Relaxed structures: InGaAs2

One point defect at a time was put into InGaAs2: Ga vacancy (site 1 of 2); As-on-Ga antisite (site 1 of 2); In-on-As antisite (next to 4 Ga). The perfect cell has 24 atoms. Its lattice was held, and the atoms relaxed.

InGaAs2 (Pmm2), relaxed in r2SCAN+D3(BJ)-ATM:
{"group": "Pmm2", "cell": {"a": 4.141, "b": 12.512, "c": 5.841}, "sites": [["As", "1b", 0, 0.5, 0.2301], ["As", "1c", 0.5, 0, 0.7662], ["As", "2g", 0, 0.1536, 0.2679], ["As", "2h", 0.5, 0.3199, 0.7297], ["Ga", "1a", 0, 0, 0.0064], ["Ga", "2h", 0.5, 0.1551, 0.5036], ["In", "1d", 0.5, 0.5, 0.4968], ["In", "2g", 0, 0.3215, 0.9989]]}

A neutral Ga vacancy (site 1 of 2) in InGaAs2 (Pmm2), 24-atom cell, relaxed in r2SCAN:
{"group": "Amm2", "cell": {"a": 12.556, "b": 8.315, "c": 11.731}, "sites": [["As", "2b", 0.5, 0, 0.3848], ["As", "2b", 0.5, 0, 0.893], ["As", "4c", 0.1188, 0, 0.8714], ["As", "4c", 0.1504, 0, 0.3628], ["As", "4d", 0, 0.2416, 0.1066], ["As", "8f", 0.3161, 0.2456, 0.638], ["Ga", "2a", 0, 0, 0.4997], ["Ga", "8f", 0.1458, 0.246, 0.7465], ["In", "4c", 0.3056, 0, 0.0035], ["In", "4c", 0.3182, 0, 0.4972], ["In", "4e", 0.5, 0.247, 0.7523]]}

A neutral Ga vacancy (site 1 of 2) in InGaAs2 (Pmm2), 24-atom cell, relaxed in PBEsol:
{"group": "Amm2", "cell": {"a": 12.534, "b": 8.291, "c": 11.704}, "sites": [["As", "2b", 0.5, 0, 0.3843], ["As", "2b", 0.5, 0, 0.894], ["As", "4c", 0.114, 0, 0.8741], ["As", "4c", 0.1497, 0, 0.3622], ["As", "4d", 0, 0.2364, 0.1029], ["As", "8f", 0.3152, 0.2444, 0.6385], ["Ga", "2a", 0, 0, 0.5008], ["Ga", "8f", 0.1439, 0.2449, 0.7466], ["In", "4c", 0.3049, 0, 0.0044], ["In", "4c", 0.3178, 0, 0.4962], ["In", "4e", 0.5, 0.2464, 0.7519]]}

A neutral Ga vacancy (site 1 of 2) in InGaAs2 (Pmm2), 24-atom cell, relaxed in r2SCAN+D3(BJ)-ATM:
{"group": "Amm2", "cell": {"a": 12.512, "b": 8.282, "c": 11.681}, "sites": [["As", "2b", 0.5, 0, 0.3847], ["As", "2b", 0.5, 0, 0.894], ["As", "4c", 0.1166, 0, 0.8718], ["As", "4c", 0.15, 0, 0.3627], ["As", "4d", 0, 0.2398, 0.105], ["As", "8f", 0.3156, 0.245, 0.6384], ["Ga", "2a", 0, 0, 0.5003], ["Ga", "8f", 0.1448, 0.2461, 0.7464], ["In", "4c", 0.3047, 0, 0.004], ["In", "4c", 0.318, 0, 0.4968], ["In", "4e", 0.5, 0.2466, 0.7522]]}

A neutral As-on-Ga antisite (site 1 of 2) in InGaAs2 (Pmm2), 24-atom cell, relaxed in r2SCAN:
{"group": "Amm2", "cell": {"a": 12.556, "b": 8.315, "c": 11.731}, "sites": [["As", "2a", 0, 0, 0.9978], ["As", "2b", 0.5, 0, 0.3837], ["As", "2b", 0.5, 0, 0.8858], ["As", "4c", 0.1536, 0, 0.3645], ["As", "4c", 0.1599, 0, 0.8632], ["As", "4d", 0, 0.2328, 0.6224], ["As", "8f", 0.3208, 0.2483, 0.6348], ["Ga", "2a", 0, 0, 0.4946], ["Ga", "8f", 0.1566, 0.2493, 0.7475], ["In", "4c", 0.3216, 0, 0.499], ["In", "4c", 0.3232, 0, 0.0033], ["In", "4e", 0.5, 0.2488, 0.7522]]}

A neutral As-on-Ga antisite (site 1 of 2) in InGaAs2 (Pmm2), 24-atom cell, relaxed in PBEsol:
{"group": "Amm2", "cell": {"a": 12.534, "b": 8.291, "c": 11.704}, "sites": [["As", "2a", 0, 0, 0.9992], ["As", "2b", 0.5, 0, 0.3831], ["As", "2b", 0.5, 0, 0.887], ["As", "4c", 0.1541, 0, 0.3637], ["As", "4c", 0.1587, 0, 0.8646], ["As", "4d", 0, 0.2329, 0.621], ["As", "8f", 0.3211, 0.2472, 0.635], ["Ga", "2a", 0, 0, 0.4926], ["Ga", "8f", 0.1565, 0.2491, 0.7474], ["In", "4c", 0.3219, 0, 0.4983], ["In", "4c", 0.3229, 0, 0.0043], ["In", "4e", 0.5, 0.2479, 0.7523]]}

A neutral As-on-Ga antisite (site 1 of 2) in InGaAs2 (Pmm2), 24-atom cell, relaxed in r2SCAN+D3(BJ)-ATM:
{"group": "Amm2", "cell": {"a": 12.512, "b": 8.282, "c": 11.681}, "sites": [["As", "2a", 0, 0, 0.9982], ["As", "2b", 0.5, 0, 0.3837], ["As", "2b", 0.5, 0, 0.886], ["As", "4c", 0.1535, 0, 0.3642], ["As", "4c", 0.1597, 0, 0.8633], ["As", "4d", 0, 0.2325, 0.6223], ["As", "8f", 0.3207, 0.2481, 0.6349], ["Ga", "2a", 0, 0, 0.4944], ["Ga", "8f", 0.1565, 0.2492, 0.7475], ["In", "4c", 0.3215, 0, 0.4987], ["In", "4c", 0.3231, 0, 0.0034], ["In", "4e", 0.5, 0.2486, 0.752]]}

A neutral In-on-As antisite (next to 4 Ga) in InGaAs2 (Pmm2), 24-atom cell, relaxed in r2SCAN:
{"group": "Amm2", "cell": {"a": 12.556, "b": 8.315, "c": 11.731}, "sites": [["As", "2a", 0, 0, 0.3671], ["As", "4c", 0.3204, 0, 0.3846], ["As", "4c", 0.3231, 0, 0.8848], ["As", "4e", 0.5, 0.2499, 0.1345], ["As", "8f", 0.1555, 0.25, 0.6162], ["Ga", "4c", 0.1559, 0, 0.4977], ["Ga", "4c", 0.1649, 0, 0.0027], ["Ga", "4d", 0, 0.2393, 0.2418], ["In", "2a", 0, 0, 0.8655], ["In", "2b", 0.5, 0, 0.0026], ["In", "2b", 0.5, 0, 0.5019], ["In", "8f", 0.3226, 0.2495, 0.7514]]}

A neutral In-on-As antisite (next to 4 Ga) in InGaAs2 (Pmm2), 24-atom cell, relaxed in PBEsol:
{"group": "Amm2", "cell": {"a": 12.534, "b": 8.291, "c": 11.704}, "sites": [["As", "2a", 0, 0, 0.368], ["As", "4c", 0.3205, 0, 0.3845], ["As", "4c", 0.3232, 0, 0.8843], ["As", "4e", 0.5, 0.2498, 0.1341], ["As", "8f", 0.1553, 0.2499, 0.6165], ["Ga", "4c", 0.1561, 0, 0.4982], ["Ga", "4c", 0.1651, 0, 0.0027], ["Ga", "4d", 0, 0.2384, 0.2425], ["In", "2a", 0, 0, 0.8658], ["In", "2b", 0.5, 0, 0.0021], ["In", "2b", 0.5, 0, 0.5014], ["In", "8f", 0.3228, 0.2498, 0.751]]}

A neutral In-on-As antisite (next to 4 Ga) in InGaAs2 (Pmm2), 24-atom cell, relaxed in r2SCAN+D3(BJ)-ATM:
{"group": "Amm2", "cell": {"a": 12.512, "b": 8.282, "c": 11.681}, "sites": [["As", "2a", 0, 0, 0.3671], ["As", "4c", 0.3203, 0, 0.3846], ["As", "4c", 0.3229, 0, 0.8849], ["As", "4e", 0.5, 0.25, 0.1346], ["As", "8f", 0.1553, 0.2498, 0.6162], ["Ga", "4c", 0.1558, 0, 0.4978], ["Ga", "4c", 0.1646, 0, 0.0029], ["Ga", "4d", 0, 0.2394, 0.242], ["In", "2a", 0, 0, 0.8656], ["In", "2b", 0.5, 0, 0.0024], ["In", "2b", 0.5, 0, 0.5015], ["In", "8f", 0.3225, 0.2494, 0.7512]]}
